Relaxed structures: CdSnO3

In CdSnO3, one Sn atom in 8 was replaced by In, Sb or Bi. All runs used one cell of 40 atoms, in which the atoms and the lattice relaxed.

In substituting for Sn in CdSnO3 (R-3), 1 in 8, spin-polarized, relaxed in r2SCAN:
{"group": "R3", "cell": {"a": 10.986, "c": 14.971}, "sites": [["Cd", "3a", 0, 0, 0.1401], ["Cd", "3a", 0, 0, 0.8662], ["Cd", "9b", 0.1668, 0.8323, 0.4665], ["Cd", "9b", 0.167, 0.8328, 0.198], ["In", "3a", 0, 0, 0.3518], ["O", "9b", 0.0084, 0.6914, 0.0759], ["O", "9b", 0.0097, 0.1882, 0.0754], ["O", "9b", 0.0161, 0.1566, 0.7428], ["O", "9b", 0.0252, 0.3494, 0.5901], ["O", "9b", 0.0265, 0.8496, 0.5895], ["O", "9b", 0.1519, 0.678, 0.5891], ["O", "9b", 0.1599, 0.1462, 0.2564], ["O", "9b", 0.1761, 0.479, 0.08], ["Sn", "3a", 0, 0, 0.6537], ["Sn", "9b", 0.001, 0.5015, 0.6535], ["Sn", "9b", 0.1659, 0.3337, 0.6787]]}

In substituting for Sn in CdSnO3 (R-3), 1 in 8, spin-polarized, relaxed in PBEsol:
{"group": "R3", "cell": {"a": 10.997, "c": 14.897}, "sites": [["Cd", "3a", 0, 0, 0.1403], ["Cd", "3a", 0, 0, 0.8672], ["Cd", "9b", 0.1671, 0.8326, 0.4657], ["Cd", "9b", 0.1671, 0.8322, 0.1987], ["In", "3a", 0, 0, 0.3529], ["O", "9b", 0.0089, 0.6908, 0.0763], ["O", "9b", 0.0103, 0.1877, 0.076], ["O", "9b", 0.0157, 0.1562, 0.7437], ["O", "9b", 0.0249, 0.3488, 0.5893], ["O", "9b", 0.0269, 0.8495, 0.5888], ["O", "9b", 0.1522, 0.6784, 0.5882], ["O", "9b", 0.1586, 0.1465, 0.2559], ["O", "9b", 0.1756, 0.4786, 0.0809], ["Sn", "3a", 0, 0, 0.6535], ["Sn", "9b", 0.0004, 0.5013, 0.653], ["Sn", "9b", 0.166, 0.3339, 0.6791]]}

Sb substituting for Sn in CdSnO3 (R-3), 1 in 8, relaxed in r2SCAN:
{"group": "R3", "cell": {"a": 10.973, "c": 15.102}, "sites": [["Cd", "3a", 0, 0, 0.1283], ["Cd", "3a", 0, 0, 0.8647], ["Cd", "9b", 0.0001, 0.4997, 0.8664], ["Cd", "9b", 0.1667, 0.8325, 0.4687], ["O", "9b", 0.0104, 0.1957, 0.0781], ["O", "9b", 0.0122, 0.6939, 0.077], ["O", "9b", 0.015, 0.1562, 0.743], ["O", "9b", 0.025, 0.848, 0.5901], ["O", "9b", 0.0256, 0.3486, 0.5907], ["O", "9b", 0.1515, 0.6768, 0.5912], ["O", "9b", 0.153, 0.1374, 0.2579], ["O", "9b", 0.1684, 0.0212, 0.4064], ["Sb", "3a", 0, 0, 0.3421], ["Sn", "3a", 0, 0, 0.654], ["Sn", "9b", 0.0011, 0.5012, 0.3463], ["Sn", "9b", 0.0015, 0.5002, 0.6544]]}

Sb substituting for Sn in CdSnO3 (R-3), 1 in 8, relaxed in PBEsol:
{"group": "R3", "cell": {"a": 10.986, "c": 15.031}, "sites": [["Cd", "3a", 0, 0, 0.1275], ["Cd", "3a", 0, 0, 0.8653], ["Cd", "9b", 0.0002, 0.4996, 0.8671], ["Cd", "9b", 0.1665, 0.8324, 0.4681], ["O", "9b", 0.0109, 0.1955, 0.0789], ["O", "9b", 0.0127, 0.6939, 0.0779], ["O", "9b", 0.0144, 0.1557, 0.7438], ["O", "9b", 0.0248, 0.8473, 0.5894], ["O", "9b", 0.0256, 0.348, 0.59], ["O", "9b", 0.1521, 0.6773, 0.5904], ["O", "9b", 0.1529, 0.1376, 0.257], ["O", "9b", 0.1692, 0.0212, 0.4072], ["Sb", "3a", 0, 0, 0.3423], ["Sn", "3a", 0, 0, 0.6536], ["Sn", "9b", 0.0011, 0.5012, 0.3467], ["Sn", "9b", 0.0016, 0.5003, 0.6541]]}

Bi substituting for Sn in CdSnO3 (R-3), 1 in 8, spin-polarized, relaxed in r2SCAN:
{"group": "R3", "cell": {"a": 11.039, "c": 15.017}, "sites": [["Bi", "3a", 0, 0, 0.3546], ["Cd", "3a", 0, 0, 0.1359], ["Cd", "3a", 0, 0, 0.8656], ["Cd", "9b", 0.0024, 0.5007, 0.8669], ["Cd", "9b", 0.1677, 0.8281, 0.4678], ["O", "9b", 0.0068, 0.1863, 0.0746], ["O", "9b", 0.0102, 0.6926, 0.075], ["O", "9b", 0.0177, 0.1563, 0.7426], ["O", "9b", 0.0249, 0.8487, 0.5894], ["O", "9b", 0.027, 0.3492, 0.5899], ["O", "9b", 0.1526, 0.6783, 0.5887], ["O", "9b", 0.1629, 0.1422, 0.256], ["O", "9b", 0.1668, 0.4722, 0.0805], ["Sn", "3a", 0, 0, 0.6532], ["Sn", "9b", 0.0009, 0.5009, 0.3452], ["Sn", "9b", 0.0063, 0.5023, 0.6536]]}

Bi substituting for Sn in CdSnO3 (R-3), 1 in 8, spin-polarized, relaxed in PBEsol:
{"group": "R3", "cell": {"a": 11.046, "c": 14.965}, "sites": [["Bi", "3a", 0, 0, 0.3533], ["Cd", "3a", 0, 0, 0.1341], ["Cd", "3a", 0, 0, 0.8659], ["Cd", "9b", 0.0018, 0.5005, 0.8675], ["Cd", "9b", 0.1676, 0.8288, 0.4672], ["O", "9b", 0.0078, 0.1876, 0.0759], ["O", "9b", 0.0105, 0.6923, 0.0757], ["O", "9b", 0.0165, 0.1556, 0.7433], ["O", "9b", 0.0252, 0.8483, 0.5887], ["O", "9b", 0.0263, 0.3485, 0.5894], ["O", "9b", 0.1535, 0.679, 0.5883], ["O", "9b", 0.1618, 0.1424, 0.2551], ["O", "9b", 0.1691, 0.4745, 0.081], ["Sn", "3a", 0, 0, 0.6529], ["Sn", "9b", 0.001, 0.5007, 0.3457], ["Sn", "9b", 0.0061, 0.5025, 0.6533]]}
